Ta4CN3 (Pm)

Ta4CN3 was modelled from Nb4CN3 (Pm; itself made from NbN by substitution) by replacing Nb by Ta.

Method
Our DFT code relaxed the cell in r2SCAN, with our DFT code's soft PAW datasets, plane waves to 500 eV, Gaussian smearing of 0.1 eV. A copy was also relaxed with the hybrid HSE06 (our DFT code).

Computing times, on virtual CPUs of a shared AMD EPYC server
Method | k-points | One run
r2SCAN (our DFT code) | 7×11×6 | 2 min on 1 CPU
TM (VASP) | 7×11×6 | not given
r2SCAN+SOC (our DFT code) | 7×11×6 | 1.7 min on 2 CPUs
HSE06 (our DFT code) | 6×9×5 | 2.7 min on 2 CPUs
HISS+SOC (our DFT code) | 6×9×5 | 3.6 min on 16 CPUs
One run is the wall time to compute the 8-atom cell from scratch, at fixed geometry with those k-points, plus any analysis of its bands, orbitals and charges, which differs between methods.

The formation energy's elemental references include diamond-cubic C. The resistivity is only the part that phonons cause in a perfect, ordered crystal, by the Boltzmann equation with harmonic phonons and no thermal expansion. In tests, half of 74 compounds measured 1.1 to 2 times r2SCAN's value, or 1.2 to 2.1 times PBEsol's, in part from their defects. A quarter measured more, carbides often several times as much, and a few about a third less than was computed. Spin-orbit coupling is left out, and can matter with Ta: in tests with Ta, W, Re, Ir and Pt, leaving it out put the resistivity 4 to 36% low. With a mean free path under about 3 nm a real metal's resistivity begins to saturate. That is left out, and may be why PBEsol puts titanium's and vanadium's about 25% high. Vanadium's is 60% high in r2SCAN, which makes its coupling too strong. The mean over directions is the inverse of the mean conductivity, and is near a polycrystal's value. HSE06 tends to make a metal's bands too wide and its moments too large, so a GGA is often nearer to measurement.

Properties
Method | Formation energy (eV/atom) | Volume per atom (Å³) | Resistivity from phonons at 300 K (mean over directions), in μΩ cm
r2SCAN | −0.891 | 11.84 | 125.9
HSE06 | −0.827 | 11.76 | n/a

It has no band gap in r2SCAN, and the states at the Fermi level are mainly Ta d. It has none in HSE06 or HISS+SOC either. Local-orbital LDA in the program SIESTA disagrees on the formation energy, giving −1.227 eV/atom. PBEsol in our DFT code disagrees on the resistivity from phonons at 300 K (mean over directions), giving 94.2 μΩ cm.

Stability
At 0 K, r2SCAN finds no imaginary vibration in a supercell of 128 atoms.

Structure
The crystal is monoclinic (Pm). Its primitive cell in extended XYZ format, in Å:
8
Lattice="5.2363 0 -0.8349 0 3.0657 0 -0.8351 0 6.0335" pbc="T T T"
C -0.063 1.533 1.834
N 3.999 1.533 4.492
N 2.564 0 1.363
N 1.279 0 4.906
Ta 1.484 1.533 0.173
Ta 3.623 1.533 2.576
Ta 4.087 0 -0.267
Ta 1.017 0 2.942